Relaxed structures: NiB

A uniaxial stress strained NiB along [001]. Positive strain is tensile. The atoms and the rest of the lattice relaxed, so that the only stress is the imposed one.

NiB (Cmcm), -1.5% uniaxial strain along [001], relaxed in PBEsol:
{"group": "Cmcm", "cell": {"a": 2.918, "b": 7.315, "c": 2.925}, "sites": [["B", "4c", 0, 0.4313, 0.25], ["Ni", "4c", 0, 0.1469, 0.25]]}

NiB (Cmcm), -0.75% uniaxial strain along [001], relaxed in PBEsol:
{"group": "Cmcm", "cell": {"a": 2.905, "b": 7.309, "c": 2.947}, "sites": [["B", "4c", 0, 0.4316, 0.25], ["Ni", "4c", 0, 0.1468, 0.25]]}

NiB (Cmcm), +0.75% uniaxial strain along [001], relaxed in PBEsol:
{"group": "Cmcm", "cell": {"a": 2.878, "b": 7.3, "c": 2.992}, "sites": [["B", "4c", 0, 0.432, 0.25], ["Ni", "4c", 0, 0.1468, 0.25]]}

NiB (Cmcm), +1.5% uniaxial strain along [001], relaxed in PBEsol:
{"group": "Cmcm", "cell": {"a": 2.864, "b": 7.298, "c": 3.014}, "sites": [["B", "4c", 0, 0.4321, 0.25], ["Ni", "4c", 0, 0.1468, 0.25]]}

NiB (Cmcm), +1.5% uniaxial strain along [001], other dimensions held, relaxed in PBEsol:
{"group": "Cmcm", "cell": {"a": 2.891, "b": 7.305, "c": 3.014}, "sites": [["B", "4c", 0, 0.4323, 0.25], ["Ni", "4c", 0, 0.1466, 0.25]]}
